Relaxed structures: MgPbSe2

One point defect at a time was put into MgPbSe2: Se vacancy (next to 2 Mg and 4 Pb); Se vacancy (next to 3 Mg and 3 Pb); F interstitial. The perfect cell has 32 atoms. Its lattice was held, and the atoms relaxed.

MgPbSe2 (P-1), relaxed in r2SCAN:
{"group": "P-1", "cell": {"a": 4.109, "b": 7.123, "c": 7.297, "alpha": 79.73, "beta": 89.99, "gamma": 73.24}, "sites": [["Mg", "2i", 0.1246, 0.7508, 0.3817], ["Pb", "2i", 0.3691, 0.2618, 0.1261], ["Se", "1a", 0, 0, 0], ["Se", "1f", 0.5, 0, 0.5], ["Se", "2i", 0.2612, 0.4773, 0.7137]]}

MgPbSe2 (P-1), relaxed in PBEsol:
{"group": "P-1", "cell": {"a": 4.083, "b": 7.069, "c": 7.196, "alpha": 79.86, "beta": 89.99, "gamma": 73.23}, "sites": [["Mg", "2i", 0.1215, 0.757, 0.3779], ["Pb", "2i", 0.3675, 0.2651, 0.1252], ["Se", "1a", 0, 0, 0], ["Se", "1f", 0.5, 0, 0.5], ["Se", "2i", 0.2607, 0.4787, 0.7131]]}

A neutral Se vacancy (next to 2 Mg and 4 Pb) in MgPbSe2 (P-1), 32-atom cell, relaxed in r2SCAN:
{"group": "P-1", "cell": {"a": 9.193, "b": 9.244, "c": 10.991, "alpha": 74.53, "beta": 65.82, "gamma": 73.18}, "sites": [["Mg", "2i", 0.0388, 0.6907, 0.8903], ["Mg", "2i", 0.2171, 0.037, 0.3434], ["Mg", "2i", 0.2873, 0.4582, 0.1524], ["Mg", "2i", 0.4683, 0.7821, 0.5944], ["Pb", "2i", 0.0937, 0.1271, 0.7502], ["Pb", "2i", 0.1467, 0.5844, 0.5333], ["Pb", "2i", 0.3218, 0.9164, 0.9663], ["Pb", "2i", 0.4048, 0.3336, 0.786], ["Se", "1h", 0.5, 0.5, 0.5], ["Se", "2i", 0.0318, 0.4316, 0.8392], ["Se", "2i", 0.1274, 0.8654, 0.6294], ["Se", "2i", 0.2194, 0.3014, 0.4113], ["Se", "2i", 0.2402, 0.7629, 0.2501], ["Se", "2i", 0.28, 0.1961, 0.0868], ["Se", "2i", 0.3724, 0.6217, 0.8778], ["Se", "2i", 0.4696, 0.0513, 0.6615]]}

A neutral Se vacancy (next to 2 Mg and 4 Pb) in MgPbSe2 (P-1), 32-atom cell, relaxed in PBEsol:
{"group": "P-1", "cell": {"a": 9.127, "b": 9.158, "c": 10.884, "alpha": 74.81, "beta": 65.6, "gamma": 73.07}, "sites": [["Mg", "2i", 0.0376, 0.6984, 0.8918], ["Mg", "2i", 0.2136, 0.0327, 0.3472], ["Mg", "2i", 0.2882, 0.4639, 0.1567], ["Mg", "2i", 0.466, 0.7783, 0.5963], ["Pb", "2i", 0.0954, 0.1313, 0.7486], ["Pb", "2i", 0.1459, 0.5834, 0.5347], ["Pb", "2i", 0.3252, 0.9187, 0.965], ["Pb", "2i", 0.4029, 0.3336, 0.7869], ["Se", "1h", 0.5, 0.5, 0.5], ["Se", "2i", 0.0328, 0.4353, 0.8376], ["Se", "2i", 0.1251, 0.8688, 0.627], ["Se", "2i", 0.2166, 0.2982, 0.4172], ["Se", "2i", 0.2421, 0.7562, 0.2476], ["Se", "2i", 0.2852, 0.1962, 0.088], ["Se", "2i", 0.3716, 0.6243, 0.8752], ["Se", "2i", 0.4693, 0.0518, 0.6611]]}

A neutral Se vacancy (next to 3 Mg and 3 Pb) in MgPbSe2 (P-1), 32-atom cell, relaxed in r2SCAN:
31
Lattice="6.8205 -6.1637 -0.0569 5.5216 2.054 7.1236 -1.2983 -8.2184 7.1813" pbc="T T T"
Pb 4.862 -4.049 0.835
Se 2.858 -1.981 2.247
Mg 7.798 -6.216 2.393
Mg 1.241 -4.049 2.897
Se 6.172 -8.144 3.531
Se 6.181 -4.251 3.505
Mg 4.27 -6.216 4.231
Mg 4.532 -2.308 4.379
Se 2.639 -8.225 5.132
Se 2.69 -4.167 5.171
Pb 7.599 -7.979 6.138
Pb 7.616 -4.367 6.203
Pb 0.658 -6.113 6.329
Se 5.345 -2.03 6.927
Se 5.57 -10.272 7.301
Se 5.58 -6.191 7.302
Pb 10.197 -6.194 7.784
Pb 3.62 -4.094 8.025
Pb 3.586 -8.233 8.071
Se 8.279 -4.057 9.13
Se 8.423 -8.229 9.164
Se 1.563 -6.297 9.395
Mg 6.793 -10.334 9.793
Mg 6.768 -6.193 9.832
Se 4.771 -8.152 10.831
Se 4.887 -3.945 10.788
Mg 9.816 -8.183 11.464
Mg 3.211 -5.921 11.518
Se 8.141 -10.262 12.212
Pb 6.143 -8.282 13.387
Se 10.964 -12.316 14.144

A neutral Se vacancy (next to 3 Mg and 3 Pb) in MgPbSe2 (P-1), 32-atom cell, relaxed in PBEsol:
31
Lattice="6.7677 -6.124 -0.0454 5.4927 2.0436 7.0371 -1.2778 -8.1662 7.0804" pbc="T T T"
Pb 4.815 -4.013 0.837
Se 2.857 -1.965 2.183
Mg 7.747 -6.17 2.405
Mg 1.172 -4.043 2.681
Se 6.123 -8.112 3.478
Se 6.165 -4.176 3.481
Mg 4.308 -6.153 4.321
Mg 4.506 -2.245 4.384
Se 2.593 -8.17 5.066
Se 2.635 -4.097 5.062
Pb 7.574 -7.953 6.063
Pb 7.606 -4.311 6.127
Pb 0.672 -6.083 6.232
Se 5.421 -2.071 6.974
Se 5.522 -10.173 7.09
Se 5.508 -6.129 7.095
Pb 10.163 -6.172 7.734
Pb 3.528 -4.083 7.93
Pb 3.545 -8.168 7.954
Se 8.321 -4.045 9.031
Se 8.356 -8.169 9.076
Se 1.553 -6.228 9.246
Mg 6.668 -10.227 9.684
Mg 6.691 -6.101 9.686
Se 4.892 -4.007 10.601
Se 4.75 -8.167 10.681
Mg 9.813 -8.131 11.415
Mg 3.186 -5.934 11.396
Se 8.092 -10.198 12.071
Pb 6.144 -8.208 13.249
Se 10.899 -12.243 13.974

A neutral F interstitial in MgPbSe2 (P-1), 32-atom cell, relaxed in r2SCAN:
33
Lattice="6.8205 -6.1637 -0.0569 5.5216 2.054 7.1236 -1.2983 -8.2184 7.1813" pbc="T T T"
Se 6.846 -6.26 0.134
Pb 4.872 -4.149 0.825
Se 2.913 -2.132 1.942
Mg 7.973 -6.299 2.623
Mg 1.262 -4.061 2.756
Se 6.156 -8.262 3.485
Se 6.148 -4.533 3.535
Mg 4.511 -2.293 4.259
Mg 4.36 -6.268 4.434
Se 9.509 -6.324 4.945
Se 2.61 -4.183 5.097
Se 2.716 -8.248 5.227
Pb 0.553 -6.227 6.093
Pb 7.447 -8.297 6.163
Pb 7.45 -4.2 6.157
Se 5.502 -2.128 6.896
Se 5.51 -10.327 7.128
Se 5.497 -6.202 7.055
Pb 10.419 -6.247 7.924
Pb 3.582 -4.159 8.035
Pb 3.697 -8.192 8.28
Se 1.469 -6.194 9.042
Se 8.275 -8.33 9.137
Se 8.438 -4.137 9.118
Mg 6.535 -10.432 9.793
Mg 7.007 -6.149 9.811
F 4.816 -9.862 10.505
Se 4.842 -3.612 10.609
Se 4.853 -7.004 10.803
Mg 2.566 -6.175 11.441
Mg 9.773 -8.192 11.472
Se 8.074 -10.285 12.19
Pb 6.044 -8.159 13.219

A neutral F interstitial in MgPbSe2 (P-1), 32-atom cell, relaxed in PBEsol:
33
Lattice="6.7677 -6.124 -0.0454 5.4927 2.0436 7.0371 -1.2778 -8.1662 7.0804" pbc="T T T"
Pb 4.836 -4.076 0.873
Se 2.853 -2.087 1.951
Mg 7.904 -6.239 2.58
Mg 1.143 -4.079 2.649
Se 6.11 -8.268 3.437
Se 6.077 -4.604 3.508
Mg 4.459 -2.235 4.249
Mg 4.305 -6.261 4.398
Se 9.453 -6.227 4.905
Se 2.594 -4.13 4.999
Se 2.637 -8.189 5.106
Pb 7.441 -8.197 6.071
Pb 0.633 -6.153 6.109
Pb 7.432 -4.162 6.052
Se 5.477 -2.101 6.883
Se 5.475 -10.215 6.981
Se 5.478 -6.15 7.016
Se 12.218 -4.097 7.018
Pb 10.304 -6.181 7.825
Pb 3.527 -4.12 7.923
Pb 3.622 -8.154 8.11
Se 8.296 -8.201 9.013
Se 1.508 -6.126 9.026
Se 8.398 -4.075 8.985
Mg 6.571 -10.264 9.627
Mg 6.8 -6.011 9.626
F 4.773 -9.986 10.277
Se 4.828 -3.811 10.521
Se 4.844 -7.263 10.623
Mg 9.807 -8.141 11.36
Mg 2.825 -6.016 11.477
Se 8.005 -10.164 12.04
Pb 6.065 -8.125 13.113
